Crystal record: MgGa2SeS2Te (P1)

MgGa2SeS2Te was built from MgGa2Se3Te (P1) by replacing 66.7% of the Se by S in an ordered pattern.

How was it computed?
Our DFT code relaxed the cell in r2SCAN, with our DFT code's soft PAW datasets, plane waves to 500 eV, Gaussian smearing of 0.02 eV. That geometry also served for the hybrid HSE06 (VASP). A copy was also relaxed with PBEsol (our DFT code).

Computing times, on virtual CPUs of a shared AMD EPYC server
Method | k-points | One run
r2SCAN (our DFT code) | 5×5×5 | 2.1 min on 1 CPU
PBEsol (our DFT code) | 5×5×5 | 75 s on 1 CPU
rMS-RPBEl (VASP) | 5×5×5 | not given
HSE06 (VASP) | 3×3×3 | not given
One run is the wall time to compute the 7-atom cell from scratch, at fixed geometry with those k-points, plus any analysis of its bands, orbitals and charges, which differs between methods.

Spin-orbit coupling is left out of the properties listed below, though the crystal holds Te. The formation energy's elemental references include the S8 molecule.

What does the calculation predict?
Band gap (eV): r2SCAN gives 2.46, HSE06 gives 2.87, PBEsol gives 1.90
Formation energy (eV/atom): r2SCAN gives −0.913, PBEsol gives −0.748
Volume per atom (Å³): r2SCAN gives 25.61, PBEsol gives 24.93
Mean static permittivity: r2SCAN gives 8.8, PBEsol gives 10.0
Bulk modulus (GPa): PBEsol gives 37
Harmonic-mean electron mass (m_e): r2SCAN gives 0.252, PBEsol gives 0.209

In r2SCAN the gap is direct; the valence edge is mainly Te p and Se p.

What is known of its stability?
At 0 K, r2SCAN finds no imaginary vibration at the zone centre.

Where are the atoms?
The crystal is triclinic, P1 (No. 1), with a = 5.672 Å, b = 5.919 Å, c = 6.596 Å, α = 114.1°, β = 113.8°, γ = 92.3°. Its sites are Mg (0.010, 0.012, 0.022); Ga (0.216, 0.739, 0.475), (0.478, 0.513, 0.996); Se (0.101, 0.611, 0.732); S (0.360, 0.414, 0.251), (0.853, 0.848, 0.248); Te (0.602, 0.141, 0.704).